Relaxed structures: MgCd2Zn5Se8

In MgCd2Zn5Se8, every Se atom was replaced by S or Te. Each began in the structure of MgCd2Zn5Se8, and the atoms and the lattice relaxed within its symmetry.

MgCd2Zn5S8 (P3m1), held on the lattice of MgCd2Zn5Se8, relaxed in PBE (GPAW):
{"group": "P3m1", "cell": {"a": 4.143, "c": 27.344}, "sites": [["Cd", "1c", "2/3", "1/3", 0.247], ["Cd", "1c", "2/3", "1/3", 0.7513], ["Mg", "1a", 0, 0, 0.3783], ["S", "1a", 0, 0, 0.2094], ["S", "1a", 0, 0, 0.4742], ["S", "1a", 0, 0, 0.7137], ["S", "1a", 0, 0, 0.9703], ["S", "1c", "2/3", "1/3", 0.09], ["S", "1c", "2/3", "1/3", 0.3456], ["S", "1c", "2/3", "1/3", 0.5944], ["S", "1c", "2/3", "1/3", 0.8504], ["Zn", "1a", 0, 0, 0.119], ["Zn", "1a", 0, 0, 0.6233], ["Zn", "1a", 0, 0, 0.8798], ["Zn", "1c", "2/3", "1/3", 0.504], ["Zn", "1c", "2/3", "1/3", 0.9994]]}
